Relaxed structures: WSSe

A uniaxial stress strained WSSe along [1-100]. Positive strain is tensile. Indices refer to the conventional cell of the ordered crystal (P-3m1). The atoms and the rest of the lattice relaxed, so that the only stress is the imposed one.

WSSe (P-3m1), -2.4% uniaxial strain along [1-100], relaxed in PBE+D3(BJ) (GPAW):
{"group": "C2/m", "cell": {"a": 5.433, "b": 3.23, "c": 12.498, "beta": 90.01}, "sites": [["S", "4i", 0.1695, 0.5, 0.616], ["Se", "4i", 0.1695, 0.5, 0.8788], ["W", "4i", 0.1659, 0.5, 0.2597]]}

WSSe (P-3m1), -1.2% uniaxial strain along [1-100], relaxed in PBE+D3(BJ) (GPAW):
{"group": "C2/m", "cell": {"a": 5.5, "b": 3.221, "c": 12.479, "beta": 90.0}, "sites": [["S", "4i", 0.1679, 0.5, 0.6163], ["Se", "4i", 0.1679, 0.5, 0.8785], ["W", "4i", 0.1664, 0.5, 0.2597]]}

WSSe (P-3m1), +1.2% uniaxial strain along [1-100], relaxed in PBE+D3(BJ) (GPAW):
{"group": "C2/m", "cell": {"a": 5.634, "b": 3.207, "c": 12.435, "beta": 90.01}, "sites": [["S", "4i", 0.1655, 0.5, 0.3832], ["Se", "4i", 0.1655, 0.5, 0.1219], ["W", "4i", 0.1669, 0.5, 0.7404]]}

WSSe (P-3m1), +2.4% uniaxial strain along [1-100], relaxed in PBE+D3(BJ) (GPAW):
{"group": "C2/m", "cell": {"a": 5.7, "b": 3.201, "c": 12.413, "beta": 90.01}, "sites": [["S", "4i", 0.1641, 0.5, 0.3829], ["Se", "4i", 0.1641, 0.5, 0.1221], ["W", "4i", 0.1675, 0.5, 0.7404]]}

WSSe (P-3m1), +2.4% uniaxial strain along [1-100], other dimensions held, relaxed in PBE+D3(BJ) (GPAW):
{"group": "C2/m", "cell": {"a": 5.7, "b": 3.214, "c": 12.458, "beta": 90.0}, "sites": [["S", "4i", 0.1644, 0.5, 0.3823], ["Se", "4i", 0.1645, 0.5, 0.1227], ["W", "4i", 0.1674, 0.5, 0.7404]]}
